Computed properties of Rh3Ni (P63/mmc)

This crystal was built from Rh3Co (P63/mmc) by replacing Co by Ni.

Method
We optimised the atoms and lattice with plane-wave PBEsol in VASP, keeping the symmetry. We then ran r2SCAN-L (VASP) and r2SCAN (GPAW) on the result. For comparison we relaxed it with the machine-learned potential PET-OMat-S.

Computing times, on virtual CPUs of a shared Intel Xeon server
Method | k-points | One run
PBEsol (VASP) | 9×9×9 | not given
r2SCAN-L (VASP) | 9×9×9 | not given
r2SCAN (GPAW) | 9×9×9 | 7.2 min on 8 CPUs
PET-OMat-S | n/a | under 1 s on 1 CPU
PBEsol+DMFT (w2dynamics) | 10×10×10 | not given
One run is the wall time to compute the 8-atom cell from scratch, at fixed geometry with those k-points, plus any analysis of its bands, orbitals and charges, which differs between methods. DMFT's k-points and times are for primitive cells, which can have fewer atoms, and one run covers its bands and all the iterations of its loop.

r2SCAN-L is an orbital-free form of r2SCAN, which takes the density's Laplacian in place of the kinetic energy density. The density of states is a broadened average over interpolated bands, and can be 20% or more from the value at the Fermi level itself. Bulk Rh3Ni was computed with parallel spins. At its relaxed geometry under PBEsol, one antiparallel start ends about 20 meV per magnetic atom higher, and no other order was tried.

Structure
The crystal is hexagonal (P63/mmc). Its primitive cell in POSCAR format:
Rh3Ni
1.0
5.2865 0 0
-2.6432 4.5782 0
0 0 4.2691
Ni Rh
2 6
Direct
0.3333 0.6667 0.75
0.6667 0.3333 0.25
0.831 0.6621 0.75
0.169 0.3379 0.25
0.169 0.831 0.25
0.831 0.169 0.75
0.3379 0.169 0.75
0.6621 0.831 0.25

Stability
At 0 K, PET-OMat-S finds no imaginary vibration in a supercell of 64 atoms. In PBEsol it is unstable against its elements.

Properties
Formation energy (eV/atom): PBEsol gives 0.068, PET-OMat-S gives 0.061
Spin moment per atom (μB): PBEsol gives 0.60, r2SCAN-L gives 0.67, r2SCAN gives 0.75
Volume per atom (Å³): PBEsol gives 12.92, PET-OMat-S gives 13.40
Bulk modulus (GPa): PET-OMat-S gives 225
Density of states at E_F (states/eV per atom): PBEsol gives 1.44, r2SCAN-L gives 1.19, r2SCAN gives 1.01

It has no band gap in PBEsol, and the states at the Fermi level are mainly Rh d and Ni d. Dynamical mean-field theory (PBEsol+DMFT in w2dynamics; U = 8.5 eV and J = 0.93 eV on Ni d; U = 4.5 eV and J = 0.67 eV on Rh d) describes the paramagnet at 600 K. Such results depend on U and J. The paramagnet is a Fermi liquid. It has a mass enhancement of 1.5 and no large unscreened d moment.